Relaxed structures: ScIn3N4

One point defect at a time was put into ScIn3N4: N vacancy (next to 4 In and 2 Sc); N vacancy (next to 6 In). The perfect cell has 32 atoms. Its lattice was held, and the atoms relaxed.

A neutral N vacancy (next to 4 In and 2 Sc) in ScIn3N4 (Pm-3m), 32-atom cell, relaxed in PBEsol (Quantum ESPRESSO):
{"group": "I4/mmm", "cell": {"a": 9.209, "c": 9.209}, "sites": [["In", "8f", 0.25, 0.25, 0.25], ["In", "8i", 0, 0.2538, 0], ["In", "8j", 0, 0.2458, 0.5], ["N", "2a", 0, 0, 0], ["N", "4c", 0, 0.5, 0], ["N", "8h", 0.2489, 0.2489, 0], ["N", "16n", 0, 0.2478, 0.251], ["Sc", "4d", 0, 0.5, 0.25], ["Sc", "4e", 0, 0, 0.2334]]}

A neutral N vacancy (next to 6 In) in ScIn3N4 (Pm-3m), 32-atom cell, relaxed in PBEsol (Quantum ESPRESSO):
{"group": "Im-3m", "cell": {"a": 9.209}, "sites": [["In", "12d", 0, 0.25, 0.5], ["In", "12e", 0, 0, 0.2512], ["N", "6b", 0, 0, 0.5], ["N", "24h", 0, 0.2493, 0.2493], ["Sc", "8c", 0.25, 0.25, 0.25]]}
